Relaxed structures: Ag4Zn3

Films of Ag4Zn3 with (100) faces were cut to different thicknesses. Each has the bulk's composition, and bare surfaces. The in-plane lattice was held at the bulk's, and all atoms relaxed.

Ag4Zn3 (I4/mmm), relaxed in r2SCAN (doubtful: it relaxed to a cell whose proportions differ from the given one's by over 8%):
{"group": "I4/mmm", "cell": {"a": 2.932, "c": 25.796}, "sites": [["Ag", "4e", 0, 0, 0.1489], ["Ag", "4e", 0, 0, 0.4307], ["Zn", "2a", 0, 0, 0], ["Zn", "4e", 0, 0, 0.2819]]}

The (100) surface of Ag4Zn3 (I4/mmm), 4.6 Å film, relaxed in PBEsol:
21
Lattice="3.0418 0 0 0 23.3045 0 0 0 16.0397" pbc="T T F"
Ag 1.521 1.467 6.413
Ag 1.521 21.837 6.413
Zn 1.521 4.701 6.466
Zn 1.521 18.603 6.466
Ag 1.521 7.769 6.592
Ag 1.521 15.536 6.592
Zn 1.521 11.652 6.732
Zn 0 0 8.02
Ag 0 3.191 8.02
Zn 0 6.168 8.02
Ag 0 9.762 8.02
Ag 0 13.542 8.02
Zn 0 17.137 8.02
Ag 0 20.113 8.02
Zn 1.521 11.652 9.307
Ag 1.521 7.769 9.448
Ag 1.521 15.536 9.448
Ag 1.521 1.467 9.627
Zn 1.521 4.701 9.574
Zn 1.521 18.603 9.574
Ag 1.521 21.837 9.627

The (100) surface of Ag4Zn3 (I4/mmm), 4.6 Å film, relaxed in r2SCAN:
21
Lattice="2.9318 0 0 0 25.7968 0 0 0 16.0397" pbc="T T F"
Ag 1.466 1.69 6.571
Ag 1.466 9.027 6.571
Ag 1.466 16.769 6.571
Ag 1.466 24.107 6.571
Zn 1.466 5.539 6.731
Zn 1.466 12.898 6.695
Zn 1.466 20.258 6.731
Zn 0 0 8.02
Ag 0 3.677 8.02
Zn 0 7.333 8.02
Ag 0 11.009 8.02
Ag 0 14.787 8.02
Zn 0 18.464 8.02
Ag 0 22.12 8.02
Zn 1.466 5.539 9.309
Zn 1.466 12.898 9.345
Zn 1.466 20.258 9.309
Ag 1.466 1.69 9.469
Ag 1.466 9.027 9.469
Ag 1.466 16.769 9.469
Ag 1.466 24.107 9.469

The (100) surface of Ag4Zn3 (I4/mmm), 6.1 Å film, relaxed in PBEsol:
28
Lattice="3.0418 0 0 0 23.3045 0 0 0 17.5596" pbc="T T F"
Ag 1.521 1.671 5.612
Ag 1.521 21.634 5.612
Ag 0 3.715 6.849
Zn 1.521 5.947 6.755
Zn 1.521 17.358 6.755
Ag 0 19.589 6.849
Zn 0 0 6.909
Ag 1.521 8.721 7.137
Ag 1.521 14.584 7.137
Zn 1.521 11.652 7.619
Ag 1.521 1.66 8.453
Ag 1.521 21.645 8.453
Zn 0 7.113 8.599
Zn 0 16.192 8.599
Zn 1.521 4.54 8.96
Zn 1.521 18.765 8.96
Ag 0 9.993 9.106
Ag 0 13.312 9.106
Zn 0 0 9.941
Ag 0 2.931 10.422
Ag 0 20.373 10.422
Ag 1.521 7.937 10.711
Zn 1.521 11.652 10.65
Ag 1.521 15.367 10.711
Zn 0 5.705 10.805
Zn 0 17.599 10.805
Ag 0 9.981 11.947
Ag 0 13.323 11.947

The (100) surface of Ag4Zn3 (I4/mmm), 7.6 Å film, relaxed in PBEsol:
35
Lattice="3.0418 0 0 0 23.3045 0 0 0 19.0794" pbc="T T F"
Zn 1.521 11.652 6.416
Zn 1.521 5.373 6.491
Zn 1.521 17.932 6.491
Ag 1.521 8.088 6.639
Ag 1.521 15.217 6.639
Ag 1.521 1.419 6.667
Ag 1.521 21.885 6.667
Ag 0 3.567 7.608
Ag 0 19.737 7.608
Ag 0 10.118 7.882
Ag 0 13.186 7.882
Zn 0 6.573 8.194
Zn 0 16.732 8.194
Zn 0 0 8.272
Ag 1.521 1.955 9.54
Zn 1.521 4.732 9.54
Ag 1.521 8.374 9.54
Zn 1.521 11.652 9.54
Ag 1.521 14.93 9.54
Zn 1.521 18.572 9.54
Ag 1.521 21.349 9.54
Zn 0 0 10.808
Zn 0 6.573 10.885
Zn 0 16.732 10.885
Ag 0 10.118 11.198
Ag 0 13.186 11.198
Ag 0 3.567 11.471
Ag 0 19.737 11.471
Ag 1.521 1.419 12.412
Ag 1.521 8.088 12.44
Ag 1.521 15.217 12.44
Ag 1.521 21.885 12.412
Zn 1.521 5.373 12.588
Zn 1.521 17.932 12.588
Zn 1.521 11.652 12.663

The (100) surface of Ag4Zn3 (I4/mmm), 7.6 Å film, relaxed in r2SCAN:
35
Lattice="2.9318 0 0 0 25.7968 0 0 0 19.0794" pbc="T T F"
Zn 1.466 5.769 6.538
Zn 1.466 20.028 6.538
Ag 1.466 1.485 6.687
Ag 1.466 24.311 6.687
Ag 1.466 8.705 6.761
Ag 1.466 17.092 6.761
Zn 1.466 12.898 6.927
Ag 0 3.789 7.546
Ag 0 22.008 7.546
Ag 0 10.955 7.994
Ag 0 14.842 7.994
Zn 0 0 8.304
Zn 0 7.024 8.269
Zn 0 18.772 8.269
Ag 1.466 2.157 9.54
Zn 1.466 5.028 9.54
Ag 1.466 9.01 9.54
Zn 1.466 12.898 9.54
Ag 1.466 16.786 9.54
Zn 1.466 20.768 9.54
Ag 1.466 23.639 9.54
Zn 0 0 10.775
Zn 0 7.024 10.811
Zn 0 18.772 10.811
Ag 0 10.955 11.085
Ag 0 14.842 11.085
Ag 0 3.789 11.534
Ag 0 22.008 11.534
Zn 1.466 12.898 12.153
Ag 1.466 8.705 12.319
Ag 1.466 17.092 12.319
Ag 1.466 1.485 12.393
Ag 1.466 24.311 12.393
Zn 1.466 5.769 12.541
Zn 1.466 20.028 12.541
